Crystal record: Sc3BiAs4O16 (P2)

Sc3BiAs4O16 was modelled from BiVO4 (Pbcn) by replacing V by As, then replacing 75% of the Bi by Sc in an ordered pattern.

Method
r2SCAN: meta-GGA DFT (our DFT code), gave the structure
G0W0@r2SCAN: many-body GW (VASP), at the r2SCAN geometry

Computing times, on virtual CPUs of a shared AMD EPYC server
Method | k-points | One run
r2SCAN (our DFT code) | 5×2×4 | 2 min on 1 CPU
HSE06 (our DFT code) | 4×2×3 | 2.1 min on 2 CPUs
HISS (our DFT code) | 4×2×3 | 2.1 min on 2 CPUs
G0W0@r2SCAN (VASP) | 3×1×3 | not given
evGW@r2SCAN (VASP) | 3×1×2 | not given
One run is the wall time to compute the 24-atom cell from scratch, at fixed geometry with those k-points, plus any analysis of its bands, orbitals and charges, which differs between methods. Semilocal runs correct the energies, forces and stresses of HSE06 (our DFT code) and HISS (our DFT code) for a coarse k-mesh, and a single run's time leaves them out.

The G0W0@r2SCAN k-mesh misses a band edge, which was reached by a step of 0.27 eV along the r2SCAN bands. Spin-orbit coupling is left out of the properties listed below, though the crystal holds Bi.

Structure
Monoclinic, P2 (No. 3), with a = 4.754 Å, b = 11.354 Å, c = 5.030 Å, β = 90.9°
O 2e (0.177, 0.2909, 0.293), 2e (0.153, 0.7039, 0.793), 2e (0.676, 0.2014, 0.208), 2e (0.329, 0.8145, 0.279), 2e (0.245, 0.0395, 0.179), 2e (0.238, 0.9699, 0.677), 2e (0.252, 0.4527, 0.680), 2e (0.253, 0.5270, 0.160)
As 1b (0, 0.3806, 1/2), 1a (0, 0.6066, 0), 1c (1/2, 0.1092, 0), 1d (1/2, 0.9033, 1/2)
Sc 1b (0, 0.1263, 1/2), 1a (0, 0.8797, 0), 1c (1/2, 0.3669, 0)
Bi 1d (1/2, 0.6279, 1/2)

Properties
Method | Band gap (eV) | Formation energy (eV/atom) | Volume per atom (Å³) | Mean static permittivity
r2SCAN | 3.81 | −2.135 | 11.31 | 23.0
G0W0@r2SCAN | 5.61 | n/a | n/a | n/a

In r2SCAN the gap is indirect; the valence edge is mainly O p. evGW@r2SCAN tends to overestimate gaps. The self-consistent evGW@r2SCAN in the program VASP gives a band gap of 6.26 eV.

Stability
At 0 K, r2SCAN finds no imaginary vibration at the zone centre, though the machine-learned potential SevenNet-0 finds it unstable against strain. Its r2SCAN energy of mixing from BiAsO4 and ScAsO4 in the Pbcn structure is +17 meV/atom.